Relaxed structures: Cd2HgTe3

One point defect at a time was put into Cd2HgTe3: Te vacancy (next to 2 Cd and 2 Hg); Hg vacancy; Cd interstitial. The perfect cell has 30 atoms. Its lattice was held, and the atoms relaxed.

A neutral Te vacancy (next to 2 Cd and 2 Hg) in Cd2HgTe3 (I-4m2), 30-atom cell, relaxed in PBEsol (Quantum ESPRESSO):
29
Lattice="-4.6169 -9.2339 0 9.2339 -4.6169 0 6.9254 2.3085 9.7133" pbc="T T T"
Hg 0.284 -9.159 0.039
Hg 4.333 -4.692 0.039
Hg 9.234 -4.617 0.191
Te 4.647 -11.429 1.594
Te 4.655 -7.018 1.583
Te -0.038 -6.832 1.583
Te -0.03 -2.422 1.594
Te 4.617 -2.308 1.588
Cd 2.308 -6.925 3.137
Cd 2.308 -2.304 3.193
Cd 6.926 -2.313 3.193
Cd 6.915 -11.572 3.252
Cd 6.935 -6.896 3.252
Te 2.364 -9.218 4.838
Te 2.253 -4.632 4.838
Te 6.925 -9.234 4.911
Te 7.004 -4.595 4.898
Te 11.464 -4.639 4.898
Cd 4.612 -5.171 6.173
Cd 4.621 0.554 6.173
Cd 4.642 -9.305 6.593
Cd 9.208 -9.163 6.593
Cd 9.234 -4.617 6.688
Te 4.699 -6.989 8.235
Te 9.633 -6.923 8.246
Te 8.834 -2.311 8.246
Te 13.769 -2.245 8.235
Hg 12.465 -6.916 9.476
Hg 6.002 -2.318 9.476

A neutral Hg vacancy in Cd2HgTe3 (I-4m2), 30-atom cell, relaxed in PBEsol (Quantum ESPRESSO):
{"group": "I-4", "cell": {"a": 10.324, "c": 19.427}, "sites": [["Cd", "4e", 0, 0, 0.3339], ["Cd", "8g", 0.092, 0.297, 0.1636], ["Cd", "8g", 0.1022, 0.2937, 0.837], ["Hg", "8g", 0.1093, 0.3072, 0.4913], ["Te", "2c", 0, 0.5, 0.25], ["Te", "4f", 0, 0.5, 0.5822], ["Te", "8g", 0.0884, 0.8241, 0.0757], ["Te", "8g", 0.1016, 0.799, 0.7497], ["Te", "8g", 0.1026, 0.7992, 0.4177]]}

A neutral Cd interstitial in Cd2HgTe3 (I-4m2), 30-atom cell, relaxed in PBEsol (Quantum ESPRESSO):
31
Lattice="-4.6169 -9.2339 0 9.2339 -4.6169 0 6.9254 2.3085 9.7133" pbc="T T T"
Hg -0.016 -9.15 0.043
Hg 0.032 -4.562 0.043
Cd 4.647 -9.105 0.083
Hg 4.589 -4.544 0.061
Hg 9.17 -4.671 0.165
Te -0.029 -6.856 1.674
Te 4.621 -6.841 1.694
Te 0.011 -2.308 1.748
Te 4.651 -2.225 1.66
Te 4.618 -11.466 1.762
Cd 2.283 -6.871 3.241
Cd 6.938 -11.492 3.326
Cd 6.911 -6.854 3.306
Cd 2.372 -2.203 3.268
Cd 6.911 -2.2 3.321
Te 2.313 -4.545 4.794
Te 6.897 -9.163 4.895
Te 2.306 -9.13 4.909
Te 11.556 -4.557 4.922
Te 6.948 -4.536 4.879
Cd 4.607 -9.173 6.52
Cd 9.189 -9.1 6.467
Cd 4.671 -4.571 6.473
Cd 9.234 -4.506 6.508
Cd 4.63 0.091 6.523
Te 9.199 -6.762 8.145
Te 4.688 -2.195 8.126
Te 9.24 -2.227 8.13
Te 13.786 -2.245 8.134
Hg 11.544 -9.177 8.152
Te 4.617 -6.917 8.157
